Relaxed structures: CdSiP2

In CdSiP2, one Cd atom in 8 was replaced by Cu or Sb. All runs used one cell of 32 atoms, in which the atoms and the lattice relaxed.

CdSiP2 (I-42d), relaxed in r2SCAN+SOC:
{"group": "I-42d", "cell": {"a": 5.695, "c": 10.474}, "sites": [["Cd", "4a", 0, 0, 0], ["P", "8d", 0.2039, 0.25, 0.625], ["Si", "4b", 0, 0, 0.5]]}

Cu substituting for Cd in CdSiP2 (I-42d), 1 in 8, relaxed in r2SCAN:
{"group": "I-4", "cell": {"a": 8.001, "c": 20.801}, "sites": [["Cd", "2a", 0, 0, 0], ["Cd", "2b", 0, 0, 0.5], ["Cd", "2c", 0, 0.5, 0.25], ["Cd", "8g", 0.2424, 0.7463, 0.8735], ["Cu", "2d", 0, 0.5, 0.75], ["P", "8g", 0.0208, 0.2269, 0.3135], ["P", "8g", 0.0224, 0.2426, 0.8051], ["P", "8g", 0.0229, 0.7308, 0.0651], ["P", "8g", 0.024, 0.7257, 0.5615], ["Si", "4e", 0, 0, 0.2507], ["Si", "4f", 0, 0.5, 0.0026], ["Si", "8g", 0.2455, 0.2531, 0.8725]]}

Cu substituting for Cd in CdSiP2 (I-42d), 1 in 8, relaxed in PBEsol:
{"group": "I-4", "cell": {"a": 7.93, "c": 20.826}, "sites": [["Cd", "2a", 0, 0, 0], ["Cd", "2b", 0, 0, 0.5], ["Cd", "2c", 0, 0.5, 0.25], ["Cd", "8g", 0.242, 0.7464, 0.8736], ["Cu", "2d", 0, 0.5, 0.75], ["P", "8g", 0.0186, 0.2283, 0.3134], ["P", "8g", 0.0205, 0.2457, 0.805], ["P", "8g", 0.0216, 0.7326, 0.0652], ["P", "8g", 0.0226, 0.7274, 0.5615], ["Si", "4e", 0, 0, 0.2501], ["Si", "4f", 0, 0.5, 0.0027], ["Si", "8g", 0.2451, 0.2531, 0.8722]]}

Cu substituting for Cd in CdSiP2 (I-42d), 1 in 8, relaxed in r2SCAN+SOC:
{"group": "I-4", "cell": {"a": 7.998, "c": 20.804}, "sites": [["Cd", "2a", 0, 0, 0], ["Cd", "2b", 0, 0, 0.5], ["Cd", "2c", 0, 0.5, 0.25], ["Cd", "8g", 0.2424, 0.7463, 0.8735], ["Cu", "2d", 0, 0.5, 0.75], ["P", "8g", 0.0207, 0.2269, 0.3134], ["P", "8g", 0.0224, 0.2427, 0.8052], ["P", "8g", 0.0228, 0.7308, 0.0651], ["P", "8g", 0.0239, 0.7257, 0.5615], ["Si", "4e", 0, 0, 0.2506], ["Si", "4f", 0, 0.5, 0.0025], ["Si", "8g", 0.2456, 0.2531, 0.8725]]}

Sb substituting for Cd in CdSiP2 (I-42d), 1 in 8, relaxed in r2SCAN:
{"group": "I-4", "cell": {"a": 8.197, "c": 20.482}, "sites": [["Cd", "2a", 0, 0, 0], ["Cd", "2b", 0, 0, 0.5], ["Cd", "2c", 0, 0.5, 0.25], ["Cd", "8g", 0.2492, 0.2493, 0.6248], ["P", "8g", 0.023, 0.7262, 0.0624], ["P", "8g", 0.0236, 0.227, 0.3125], ["P", "8g", 0.0237, 0.7261, 0.5628], ["P", "8g", 0.0252, 0.215, 0.814], ["Sb", "2d", 0, 0.5, 0.75], ["Si", "4e", 0, 0, 0.2511], ["Si", "4f", 0, 0.5, 0.5003], ["Si", "8g", 0.2481, 0.2508, 0.3753]]}

Sb substituting for Cd in CdSiP2 (I-42d), 1 in 8, relaxed in PBEsol:
{"group": "I-4", "cell": {"a": 8.118, "c": 20.547}, "sites": [["Cd", "2a", 0, 0, 0], ["Cd", "2b", 0, 0, 0.5], ["Cd", "2c", 0, 0.5, 0.25], ["Cd", "8g", 0.2486, 0.7509, 0.3752], ["P", "8g", 0.0209, 0.728, 0.0623], ["P", "8g", 0.0218, 0.7281, 0.5628], ["P", "8g", 0.0219, 0.2292, 0.3123], ["P", "8g", 0.0232, 0.2156, 0.8147], ["Sb", "2d", 0, 0.5, 0.75], ["Si", "4e", 0, 0, 0.2513], ["Si", "4f", 0, 0.5, 0.5004], ["Si", "8g", 0.2477, 0.2511, 0.3755]]}

Sb substituting for Cd in CdSiP2 (I-42d), 1 in 8, relaxed in r2SCAN+SOC:
{"group": "I-4", "cell": {"a": 8.194, "c": 20.487}, "sites": [["Cd", "2a", 0, 0, 0], ["Cd", "2b", 0, 0, 0.5], ["Cd", "2c", 0, 0.5, 0.25], ["Cd", "8g", 0.2492, 0.2492, 0.6248], ["P", "8g", 0.0229, 0.7263, 0.0624], ["P", "8g", 0.0235, 0.2271, 0.3124], ["P", "8g", 0.0237, 0.7262, 0.5628], ["P", "8g", 0.0251, 0.2149, 0.8141], ["Sb", "2d", 0, 0.5, 0.75], ["Si", "4e", 0, 0, 0.2511], ["Si", "4f", 0, 0.5, 0.5003], ["Si", "8g", 0.2481, 0.251, 0.3753]]}
